Orthorhombic MgSc3In from first principles

The starting structure is a calculated one from the Alexandria database (agm005817404).

r2SCAN: meta-GGA DFT (VASP), gave the structure
PBEsol: plane-wave DFT (VASP), relaxed for itself
PET-MAD-S 1.6: machine-learned potential, relaxed for itself
BEEF-vdW: plane-wave DFT (VASP), at the r2SCAN geometry

Computing times, on virtual CPUs of a shared Intel Xeon server
Method | k-points | One run
r2SCAN (VASP) | 7×7×7 | not given
r2SCAN (GPAW) | 7×7×7 | 97 min on 8 CPUs
PBEsol (VASP) | 7×7×7 | not given
BEEF-vdW (VASP) | 7×7×7 | not given
PET-MAD-S 1.6 | n/a | under 1 s on 1 CPU
One run is the wall time to compute the 10-atom cell from scratch, at fixed geometry with those k-points, plus any analysis of its bands, orbitals and charges, which differs between methods.

BEEF-vdW is a GGA with nonlocal correlation for dispersion forces, fitted with surface chemistry in mind. The density of states is a broadened average over interpolated bands, and can be 20% or more from the value at the Fermi level itself.

The crystal is orthorhombic (Cmcm). Its primitive cell in fractional coordinates:
a, b, c = 4.725, 4.728, 10.603 Å; α, β, γ = 77.12°, 90°, 90°
Mg 0.75 0.1508 0.6984
Mg 0.25 0.8492 0.3016
Sc 0.75 0.9483 0.1034
Sc 0.25 0.0517 0.8966
Sc 0.75 0.7501 0.4999
Sc 0.25 0.2499 0.5001
Sc 0.75 0.5551 0.8898
Sc 0.25 0.4449 0.1102
In 0.75 0.3461 0.3077
In 0.25 0.6539 0.6923

Method | Formation energy (eV/atom) | Volume per atom (Å³) | Bulk modulus (GPa) | Density of states at E_F (states/eV per atom)
r2SCAN | −0.291 | 23.09 | n/a | 1.15
PBEsol | −0.257 | 22.31 | n/a | 1.22
PET-MAD-S 1.6 | −0.274 | 23.15 | 54 | n/a
BEEF-vdW | n/a | n/a | n/a | 1.25

It has no band gap in r2SCAN, and the states at the Fermi level are mainly Sc d.

At 0 K, PET-MAD-S 1.6 finds no imaginary vibration in a supercell of 40 atoms.